Relaxed structures: TiC

The amount of Re in TiC was varied, by putting it in place of one Ti atom in cells of 54, 32 and 16 atoms. In each cell the atoms and the lattice relaxed.

TiC (Fm-3m), relaxed in mBEEF (VASP):
{"group": "Fm-3m", "cell": {"a": 4.316}, "sites": [["C", "4b", 0, 0, 0.5], ["Ti", "4a", 0, 0, 0]]}

Re substituting for Ti in TiC (Fm-3m), 3.7% Re, relaxed in r2SCAN (our DFT code):
{"group": "Fm-3m", "cell": {"a": 12.971}, "sites": [["C", "4b", 0, 0, 0.5], ["C", "24e", 0, 0, 0.1653], ["C", "32f", 0.1663, 0.1663, 0.1663], ["C", "48i", 0, 0.1667, 0.3333], ["Re", "4a", 0, 0, 0], ["Ti", "24e", 0, 0, 0.3329], ["Ti", "32f", 0.1668, 0.1668, 0.3332], ["Ti", "48h", 0, 0.167, 0.167]]}

Re substituting for Ti in TiC (Fm-3m), 3.7% Re, relaxed in PBEsol (our DFT code):
{"group": "Fm-3m", "cell": {"a": 12.87}, "sites": [["C", "4b", 0, 0, 0.5], ["C", "24e", 0, 0, 0.1656], ["C", "32f", 0.1663, 0.1663, 0.1663], ["C", "48i", 0, 0.1667, 0.3333], ["Re", "4a", 0, 0, 0], ["Ti", "24e", 0, 0, 0.3329], ["Ti", "32f", 0.1668, 0.1668, 0.3332], ["Ti", "48h", 0, 0.167, 0.167]]}

Re substituting for Ti in TiC (Fm-3m), 3.7% Re, relaxed in mBEEF (VASP):
{"group": "Fm-3m", "cell": {"a": 12.933}, "sites": [["C", "4b", 0, 0, 0.5], ["C", "24e", 0, 0, 0.1655], ["C", "32f", 0.1663, 0.1663, 0.1663], ["C", "48i", 0, 0.1667, 0.3333], ["Re", "4a", 0, 0, 0], ["Ti", "24e", 0, 0, 0.3329], ["Ti", "32f", 0.1668, 0.1668, 0.3332], ["Ti", "48h", 0, 0.1669, 0.1669]]}

Re substituting for Ti in TiC (Fm-3m), 3.7% Re, relaxed in r2SCAN+SOC (our DFT code):
{"group": "Fm-3m", "cell": {"a": 12.971}, "sites": [["C", "4b", 0, 0, 0.5], ["C", "24e", 0, 0, 0.1653], ["C", "32f", 0.1663, 0.1663, 0.1663], ["C", "48i", 0, 0.1668, 0.3332], ["Re", "4a", 0, 0, 0], ["Ti", "24e", 0, 0, 0.3329], ["Ti", "32f", 0.1668, 0.1668, 0.3332], ["Ti", "48h", 0, 0.167, 0.167]]}

Re substituting for Ti in TiC (Fm-3m), 3.7% Re, relaxed in HSE06 (our DFT code):
{"group": "Fm-3m", "cell": {"a": 12.9}, "sites": [["C", "4b", 0, 0, 0.5], ["C", "24e", 0, 0, 0.1654], ["C", "32f", 0.1663, 0.1663, 0.1663], ["C", "48i", 0, 0.1667, 0.3333], ["Re", "4a", 0, 0, 0], ["Ti", "24e", 0, 0, 0.3329], ["Ti", "32f", 0.1668, 0.1668, 0.3332], ["Ti", "48h", 0, 0.167, 0.167]]}

Re substituting for Ti in TiC (Fm-3m), 6.25% Re, relaxed in r2SCAN (our DFT code):
{"group": "Im-3m", "cell": {"a": 8.641}, "sites": [["C", "8c", 0.25, 0.25, 0.25], ["C", "12d", 0, 0.25, 0.5], ["C", "12e", 0, 0, 0.2481], ["Re", "2a", 0, 0, 0], ["Ti", "6b", 0, 0, 0.5], ["Ti", "24h", 0, 0.2503, 0.2503]]}

Re substituting for Ti in TiC (Fm-3m), 6.25% Re, relaxed in PBEsol (our DFT code):
{"group": "Im-3m", "cell": {"a": 8.575}, "sites": [["C", "8c", 0.25, 0.25, 0.25], ["C", "12d", 0, 0.25, 0.5], ["C", "12e", 0, 0, 0.2485], ["Re", "2a", 0, 0, 0], ["Ti", "6b", 0, 0, 0.5], ["Ti", "24h", 0, 0.2502, 0.2502]]}

Re substituting for Ti in TiC (Fm-3m), 6.25% Re, relaxed in mBEEF (VASP):
{"group": "Im-3m", "cell": {"a": 8.623}, "sites": [["C", "8c", 0.25, 0.25, 0.25], ["C", "12d", 0, 0.25, 0.5], ["C", "12e", 0, 0, 0.2485], ["Re", "2a", 0, 0, 0], ["Ti", "6b", 0, 0, 0.5], ["Ti", "24h", 0, 0.2502, 0.2502]]}

Re substituting for Ti in TiC (Fm-3m), 6.25% Re, relaxed in r2SCAN+SOC (our DFT code):
{"group": "Im-3m", "cell": {"a": 8.641}, "sites": [["C", "8c", 0.25, 0.25, 0.25], ["C", "12d", 0, 0.25, 0.5], ["C", "12e", 0, 0, 0.2481], ["Re", "2a", 0, 0, 0], ["Ti", "6b", 0, 0, 0.5], ["Ti", "24h", 0, 0.2503, 0.2503]]}

Re substituting for Ti in TiC (Fm-3m), 6.25% Re, relaxed in HSE06 (our DFT code):
{"group": "Im-3m", "cell": {"a": 8.594}, "sites": [["C", "8c", 0.25, 0.25, 0.25], ["C", "12d", 0, 0.25, 0.5], ["C", "12e", 0, 0, 0.2483], ["Re", "2a", 0, 0, 0], ["Ti", "6b", 0, 0, 0.5], ["Ti", "24h", 0, 0.2503, 0.2503]]}

Re substituting for Ti in TiC (Fm-3m), 12.5% Re, relaxed in r2SCAN (our DFT code):
{"group": "Fm-3m", "cell": {"a": 8.629}, "sites": [["C", "8c", 0.25, 0.25, 0.25], ["C", "24e", 0, 0, 0.2483], ["Re", "4a", 0, 0, 0], ["Ti", "4b", 0, 0, 0.5], ["Ti", "24d", 0, 0.25, 0.25]]}

Re substituting for Ti in TiC (Fm-3m), 12.5% Re, relaxed in PBEsol (our DFT code):
{"group": "Fm-3m", "cell": {"a": 8.566}, "sites": [["C", "8c", 0.25, 0.25, 0.25], ["C", "24e", 0, 0, 0.2486], ["Re", "4a", 0, 0, 0], ["Ti", "4b", 0, 0, 0.5], ["Ti", "24d", 0, 0.25, 0.25]]}

Re substituting for Ti in TiC (Fm-3m), 12.5% Re, relaxed in LDA (GPAW):
{"group": "Fm-3m", "cell": {"a": 8.51}, "sites": [["C", "8c", 0.25, 0.25, 0.25], ["C", "24e", 0, 0, 0.2484], ["Re", "4a", 0, 0, 0], ["Ti", "4b", 0, 0, 0.5], ["Ti", "24d", 0, 0.25, 0.25]]}

Re substituting for Ti in TiC (Fm-3m), 12.5% Re, relaxed in mBEEF (VASP):
{"group": "Fm-3m", "cell": {"a": 8.602}, "sites": [["C", "8c", 0.25, 0.25, 0.25], ["C", "24e", 0, 0, 0.2486], ["Re", "4a", 0, 0, 0], ["Ti", "4b", 0, 0, 0.5], ["Ti", "24d", 0, 0.25, 0.25]]}

Re substituting for Ti in TiC (Fm-3m), 12.5% Re, relaxed in r2SCAN+SOC (our DFT code):
{"group": "Fm-3m", "cell": {"a": 8.63}, "sites": [["C", "8c", 0.25, 0.25, 0.25], ["C", "24e", 0, 0, 0.2483], ["Re", "4a", 0, 0, 0], ["Ti", "4b", 0, 0, 0.5], ["Ti", "24d", 0, 0.25, 0.25]]}

Re substituting for Ti in TiC (Fm-3m), 12.5% Re, relaxed in HSE06 (our DFT code):
{"group": "Fm-3m", "cell": {"a": 8.58}, "sites": [["C", "8c", 0.25, 0.25, 0.25], ["C", "24e", 0, 0, 0.2486], ["Re", "4a", 0, 0, 0], ["Ti", "4b", 0, 0, 0.5], ["Ti", "24d", 0, 0.25, 0.25]]}
